Crystal record: Na2TiCl6 (P-3m1)

Na2TiCl6 was modelled from Cs2TiCl6 (P-3m1) by replacing Cs by Na.

Method
The geometry is from r2SCAN (our DFT code, 500 eV cutoff) under symmetry constraints. Single-point runs followed with the hybrid HSE06 (Quantum ESPRESSO). Values from PBEsol (our DFT code) follow a separate relaxation.

Computing times, on virtual CPUs of a shared Intel Xeon server
Method | k-points | One run
r2SCAN (our DFT code) | 5×5×6 | 70 s on 1 CPU
PBEsol (our DFT code) | 5×5×6 | 37 s on 1 CPU
r2SCAN+SOC (our DFT code) | 5×5×6 | 68 s on 2 CPUs
MGGAC (VASP) | 5×5×6 | not given
HSE06 (Quantum ESPRESSO) | 3×3×3 | not given
RS-DDH (our DFT code) | 3×3×3 | 78 s on 1 CPU
One run is the wall time to compute the 9-atom cell from scratch, at fixed geometry with those k-points, plus any analysis of its bands, orbitals and charges, which differs between methods. One run of RS-DDH (our DFT code) leaves out the run for its permittivity.

An atom moved by 0.8 Å as the cell relaxed, so its bonds may not be those that it was built with. A machine-learned potential finds that this structure, once disturbed, distorts and gains at least 64 meV per atom.

Structure
The crystal is trigonal (P-3m1). Its primitive cell in fractional coordinates:
a, b, c = 6.792, 6.792, 5.963 Å; α, β, γ = 90°, 90°, 120°
Cl 0.326 0.163 0.7738
Cl 0.674 0.837 0.2262
Cl 0.837 0.163 0.7738
Cl 0.163 0.837 0.2262
Cl 0.837 0.674 0.7738
Cl 0.163 0.326 0.2262
Ti 0 0 0
Na 0.6667 0.3333 0.116
Na 0.3333 0.6667 0.884

Stability
At 0 K, r2SCAN finds it unstable, with imaginary vibration at the zone centre (down to 78i cm⁻¹).

Properties
Property | Method and value
Band gap (eV) | r2SCAN gives 2.31, HSE06 gives 3.30, PBEsol gives 1.98
Formation energy (eV/atom) | r2SCAN gives −1.877, PBEsol gives −1.676
Volume per atom (Å³) | r2SCAN gives 26.47, PBEsol gives 25.69
Harmonic-mean hole mass (m_e) | r2SCAN gives 1.69, PBEsol gives 1.61

In r2SCAN the gap is direct; the valence edge is mainly Cl p; the conduction edge is mainly Ti d. In VASP, PBEsol gives a volume per atom of 25.12 Å³ (while in our DFT code it gives 25.69 Å³). The machine-learned potential PET-OMat-S disagrees on the volume per atom, giving 30.26 Å³. Local-orbital LDA in the program CP2K disagrees on the volume per atom, giving 21.98 Å³.